Relaxed structures: CsBr

The crystal structure of CsBr was changed from rocksalt to zinc blende, wurtzite or CsCl type. The composition was held, and the atoms and the lattice relaxed within each structure's symmetry.

CsBr (F-43m), relaxed in PBEsol (GPAW):
{"group": "F-43m", "cell": {"a": 8.025}, "sites": [["Br", "4d", 0.25, 0.25, 0.75], ["Cs", "4a", 0, 0, 0]]}
